Relaxed structures: Ga2AlN2P

Biaxial strain was applied to Ga2AlN2P in the (001) plane. Positive strain is tensile. Indices refer to the conventional cell of the ordered crystal (Imm2). The atoms and the rest of the lattice relaxed, so that the only stress is the imposed one.

Ga2AlN2P (Imm2), relaxed in PBEsol (Quantum ESPRESSO):
{"group": "Imm2", "cell": {"a": 3.385, "b": 10.142, "c": 4.782}, "sites": [["Al", "2a", 0, 0, 0.9307], ["Ga", "4d", 0, 0.3133, 0.0289], ["N", "4d", 0, 0.1692, 0.755], ["P", "2b", 0, 0.5, 0.7515]]}

Ga2AlN2P (Imm2), +0.8% biaxial strain in the (001) plane, relaxed in PBEsol (Quantum ESPRESSO):
{"group": "Imm2", "cell": {"a": 3.412, "b": 10.223, "c": 4.74}, "sites": [["Al", "2a", 0, 0, 0.0702], ["Ga", "4d", 0, 0.3134, 0.971], ["N", "4d", 0, 0.1692, 0.2447], ["P", "2b", 0, 0.5, 0.2484]]}

Ga2AlN2P (Imm2), +0.8% biaxial strain in the (001) plane, relaxed in r2SCAN (VASP):
{"group": "Imm2", "cell": {"a": 3.422, "b": 10.217, "c": 4.752}, "sites": [["Al", "2a", 0, 0, 0.0683], ["Ga", "4d", 0, 0.3139, 0.9718], ["N", "4d", 0, 0.1684, 0.244], ["P", "2b", 0, 0.5, 0.25]]}

Ga2AlN2P (Imm2), +1.6% biaxial strain in the (001) plane, relaxed in PBEsol (Quantum ESPRESSO):
{"group": "Imm2", "cell": {"a": 3.439, "b": 10.305, "c": 4.697}, "sites": [["Al", "2a", 0, 0, 0.0711], ["Ga", "4d", 0, 0.3135, 0.9708], ["N", "4d", 0, 0.1692, 0.2444], ["P", "2b", 0, 0.5, 0.2484]]}

Ga2AlN2P (Imm2), +1.6% biaxial strain in the (001) plane, relaxed in r2SCAN (VASP):
{"group": "Imm2", "cell": {"a": 3.449, "b": 10.298, "c": 4.711}, "sites": [["Al", "2a", 0, 0, 0.0691], ["Ga", "4d", 0, 0.3139, 0.9717], ["N", "4d", 0, 0.1684, 0.2437], ["P", "2b", 0, 0.5, 0.25]]}

Ga2AlN2P (Imm2), +2.4% biaxial strain in the (001) plane, relaxed in PBEsol (Quantum ESPRESSO):
{"group": "Imm2", "cell": {"a": 3.466, "b": 10.386, "c": 4.653}, "sites": [["Al", "2a", 0, 0, 0.9279], ["Ga", "4d", 0, 0.3135, 0.0293], ["N", "4d", 0, 0.1692, 0.7559], ["P", "2b", 0, 0.5, 0.7516]]}

Ga2AlN2P (Imm2), +2.4% biaxial strain in the (001) plane, relaxed in r2SCAN (VASP):
{"group": "Imm2", "cell": {"a": 3.476, "b": 10.379, "c": 4.67}, "sites": [["Al", "2a", 0, 0, 0.0698], ["Ga", "4d", 0, 0.314, 0.9717], ["N", "4d", 0, 0.1684, 0.2434], ["P", "2b", 0, 0.5, 0.25]]}

Ga2AlN2P (Imm2), +2.4% biaxial strain in the (001) plane, other dimensions held, relaxed in PBEsol (Quantum ESPRESSO):
{"group": "Imm2", "cell": {"a": 3.466, "b": 10.386, "c": 4.783}, "sites": [["Al", "2a", 0, 0, 0.9307], ["Ga", "4d", 0, 0.3135, 0.0281], ["N", "4d", 0, 0.1689, 0.7562], ["P", "2b", 0, 0.5, 0.7509]]}

Ga2AlN2P (Imm2), +2.4% biaxial strain in the (001) plane, other dimensions held, relaxed in r2SCAN (VASP):
{"group": "Imm2", "cell": {"a": 3.476, "b": 10.379, "c": 4.793}, "sites": [["Al", "2a", 0, 0, 0.0675], ["Ga", "4d", 0, 0.314, 0.9728], ["N", "4d", 0, 0.1682, 0.2431], ["P", "2b", 0, 0.5, 0.2506]]}
